Relaxed structures: Zr2CrAg

In Zr2CrAg, every Zr atom was replaced by Ti, Nb, Hf or Ta. Each began in the structure of Zr2CrAg, and the atoms and the lattice relaxed within its symmetry.

Zr2CrAg (P4/mmm), relaxed in vdW-DF3-opt2 (Quantum ESPRESSO):
{"group": "P4/mmm", "cell": {"a": 3.186, "c": 7.212}, "sites": [["Ag", "1d", 0.5, 0.5, 0.5], ["Cr", "1c", 0.5, 0.5, 0], ["Zr", "2g", 0, 0, 0.2159]]}

Zr2CrAg (P4/mmm), relaxed in revTPSS (VASP):
{"group": "P4/mmm", "cell": {"a": 3.199, "c": 7.09}, "sites": [["Ag", "1d", 0.5, 0.5, 0.5], ["Cr", "1c", 0.5, 0.5, 0], ["Zr", "2g", 0, 0, 0.2177]]}

Ti2CrAg (P4/mmm), relaxed in PBEsol (VASP):
{"group": "P4/mmm", "cell": {"a": 3.006, "c": 6.655}, "sites": [["Ag", "1d", 0.5, 0.5, 0.5], ["Cr", "1c", 0.5, 0.5, 0], ["Ti", "2g", 0, 0, 0.2106]]}

Ti2CrAg (P4/mmm), relaxed in vdW-DF3-opt2 (Quantum ESPRESSO):
{"group": "P4/mmm", "cell": {"a": 3.02, "c": 6.715}, "sites": [["Ag", "1d", 0.5, 0.5, 0.5], ["Cr", "1c", 0.5, 0.5, 0], ["Ti", "2g", 0, 0, 0.2098]]}

Ti2CrAg (P4/mmm), relaxed in revTPSS (VASP):
{"group": "P4/mmm", "cell": {"a": 3.031, "c": 6.564}, "sites": [["Ag", "1d", 0.5, 0.5, 0.5], ["Cr", "1c", 0.5, 0.5, 0], ["Ti", "2g", 0, 0, 0.2131]]}

Nb2CrAg (P4/mmm), relaxed in PBEsol (VASP):
{"group": "P4/mmm", "cell": {"a": 3.007, "c": 7.063}, "sites": [["Ag", "1d", 0.5, 0.5, 0.5], ["Cr", "1c", 0.5, 0.5, 0], ["Nb", "2g", 0, 0, 0.2117]]}

Nb2CrAg (P4/mmm), relaxed in vdW-DF3-opt2 (Quantum ESPRESSO):
{"group": "P4/mmm", "cell": {"a": 2.984, "c": 7.327}, "sites": [["Ag", "1d", 0.5, 0.5, 0.5], ["Cr", "1c", 0.5, 0.5, 0], ["Nb", "2g", 0, 0, 0.21]]}

Nb2CrAg (P4/mmm), relaxed in revTPSS (VASP) (doubtful: it relaxed to a cell whose proportions differ from the given one's by over 8%):
{"group": "P4/mmm", "cell": {"a": 3.062, "c": 6.908}, "sites": [["Ag", "1d", 0.5, 0.5, 0.5], ["Cr", "1c", 0.5, 0.5, 0], ["Nb", "2g", 0, 0, 0.2143]]}

Hf2CrAg (P4/mmm), relaxed in PBEsol (VASP):
{"group": "P4/mmm", "cell": {"a": 3.16, "c": 7.0}, "sites": [["Ag", "1d", 0.5, 0.5, 0.5], ["Cr", "1c", 0.5, 0.5, 0], ["Hf", "2g", 0, 0, 0.2174]]}

Hf2CrAg (P4/mmm), relaxed in vdW-DF3-opt2 (Quantum ESPRESSO):
{"group": "P4/mmm", "cell": {"a": 3.177, "c": 7.072}, "sites": [["Ag", "1d", 0.5, 0.5, 0.5], ["Cr", "1c", 0.5, 0.5, 0], ["Hf", "2g", 0, 0, 0.2164]]}

Hf2CrAg (P4/mmm), relaxed in revTPSS (VASP):
{"group": "P4/mmm", "cell": {"a": 3.179, "c": 6.939}, "sites": [["Ag", "1d", 0.5, 0.5, 0.5], ["Cr", "1c", 0.5, 0.5, 0], ["Hf", "2g", 0, 0, 0.2185]]}

Ta2CrAg (P4/mmm), relaxed in PBEsol (VASP):
{"group": "P4/mmm", "cell": {"a": 3.065, "c": 6.782}, "sites": [["Ag", "1d", 0.5, 0.5, 0.5], ["Cr", "1c", 0.5, 0.5, 0], ["Ta", "2g", 0, 0, 0.2151]]}

Ta2CrAg (P4/mmm), relaxed in vdW-DF3-opt2 (Quantum ESPRESSO):
{"group": "P4/mmm", "cell": {"a": 3.076, "c": 6.851}, "sites": [["Ag", "1d", 0.5, 0.5, 0.5], ["Cr", "1c", 0.5, 0.5, 0], ["Ta", "2g", 0, 0, 0.2139]]}

Ta2CrAg (P4/mmm), relaxed in revTPSS (VASP):
{"group": "P4/mmm", "cell": {"a": 3.078, "c": 6.745}, "sites": [["Ag", "1d", 0.5, 0.5, 0.5], ["Cr", "1c", 0.5, 0.5, 0], ["Ta", "2g", 0, 0, 0.216]]}

Ti2CrAg (P4/mmm), held on the lattice of Zr2CrAg, relaxed in r2SCAN (VASP):
{"group": "P4/mmm", "cell": {"a": 3.223, "c": 7.146}, "sites": [["Ag", "1d", 0.5, 0.5, 0.5], ["Cr", "1c", 0.5, 0.5, 0], ["Ti", "2g", 0, 0, 0.197]]}

Ti2CrAg (P4/mmm), held on the lattice of Zr2CrAg, relaxed in PBEsol (VASP):
{"group": "P4/mmm", "cell": {"a": 3.166, "c": 7.168}, "sites": [["Ag", "1d", 0.5, 0.5, 0.5], ["Cr", "1c", 0.5, 0.5, 0], ["Ti", "2g", 0, 0, 0.1971]]}

Ti2CrAg (P4/mmm), held on the lattice of Zr2CrAg, relaxed in vdW-DF3-opt2 (Quantum ESPRESSO):
{"group": "P4/mmm", "cell": {"a": 3.185, "c": 7.213}, "sites": [["Ag", "1d", 0.5, 0.5, 0.5], ["Cr", "1c", 0.5, 0.5, 0], ["Ti", "2g", 0, 0, 0.196]]}

Ti2CrAg (P4/mmm), held on the lattice of Zr2CrAg, relaxed in revTPSS (VASP):
{"group": "P4/mmm", "cell": {"a": 3.199, "c": 7.09}, "sites": [["Ag", "1d", 0.5, 0.5, 0.5], ["Cr", "1c", 0.5, 0.5, 0], ["Ti", "2g", 0, 0, 0.2]]}
